Relaxed structures: Ba2CaMgZn2Se6

In Ba2CaMgZn2Se6, every Ca atom was replaced by Sr or Cd. Each began in the structure of Ba2CaMgZn2Se6, and the atoms and the lattice relaxed within its symmetry.

Ba2CaMgZn2Se6 (C2/m), relaxed in SOGGA (VASP):
{"group": "C2/m", "cell": {"a": 13.781, "b": 4.135, "c": 10.543, "beta": 90.43}, "sites": [["Ba", "4i", 0.2495, 0, 0.7636], ["Ca", "2c", 0, 0, 0.5], ["Mg", "2a", 0, 0, 0], ["Se", "4i", 0.0685, 0, 0.2405], ["Se", "4i", 0.1297, 0.5, 0.9461], ["Se", "4i", 0.1405, 0.5, 0.5697], ["Zn", "4i", 0.0345, 0.5, 0.7514]]}

Ba2SrMgZn2Se6 (C2/m), relaxed in PBEsol (our DFT code):
{"group": "C2/m", "cell": {"a": 13.853, "b": 4.172, "c": 11.11, "beta": 92.69}, "sites": [["Ba", "4i", 0.2485, 0, 0.7859], ["Mg", "2a", 0, 0, 0], ["Se", "4i", 0.0691, 0, 0.2373], ["Se", "4i", 0.1264, 0.5, 0.9509], ["Se", "4i", 0.1433, 0.5, 0.5967], ["Sr", "2c", 0, 0, 0.5], ["Zn", "4i", 0.0334, 0.5, 0.7586]]}

Ba2SrMgZn2Se6 (C2/m), relaxed in SOGGA (VASP):
{"group": "C2/m", "cell": {"a": 13.766, "b": 4.161, "c": 11.041, "beta": 92.24}, "sites": [["Ba", "4i", 0.2485, 0, 0.7845], ["Mg", "2a", 0, 0, 0], ["Se", "4i", 0.0687, 0, 0.2365], ["Se", "4i", 0.1272, 0.5, 0.9513], ["Se", "4i", 0.1449, 0.5, 0.5946], ["Sr", "2c", 0, 0, 0.5], ["Zn", "4i", 0.0343, 0.5, 0.7585]]}

Ba2MgCdZn2Se6 (C2/m), relaxed in PBEsol (our DFT code):
{"group": "C2/m", "cell": {"a": 13.799, "b": 4.114, "c": 10.55, "beta": 91.91}, "sites": [["Ba", "4i", 0.2462, 0, 0.7646], ["Cd", "2c", 0, 0, 0.5], ["Mg", "2a", 0, 0, 0], ["Se", "4i", 0.0714, 0, 0.2457], ["Se", "4i", 0.1293, 0.5, 0.9476], ["Se", "4i", 0.1317, 0.5, 0.567], ["Zn", "4i", 0.0308, 0.5, 0.7518]]}

Ba2MgCdZn2Se6 (C2/m), relaxed in SOGGA (VASP):
{"group": "C2/m", "cell": {"a": 13.717, "b": 4.108, "c": 10.427, "beta": 90.77}, "sites": [["Ba", "4i", 0.2464, 0, 0.7588], ["Cd", "2c", 0, 0, 0.5], ["Mg", "2a", 0, 0, 0], ["Se", "4i", 0.0709, 0, 0.2444], ["Se", "4i", 0.1305, 0.5, 0.9467], ["Se", "4i", 0.1336, 0.5, 0.5615], ["Zn", "4i", 0.0319, 0.5, 0.7514]]}

Ba2MgCdZn2Se6 (C2/m), relaxed in LDA (SIESTA):
{"group": "C2/m", "cell": {"a": 13.689, "b": 4.112, "c": 10.291, "beta": 90.23}, "sites": [["Ba", "4i", 0.2464, 0, 0.7547], ["Cd", "2c", 0, 0, 0.5], ["Mg", "2a", 0, 0, 0], ["Se", "4i", 0.0715, 0, 0.2441], ["Se", "4i", 0.1314, 0.5, 0.9461], ["Se", "4i", 0.1347, 0.5, 0.5557], ["Zn", "4i", 0.0312, 0.5, 0.7494]]}
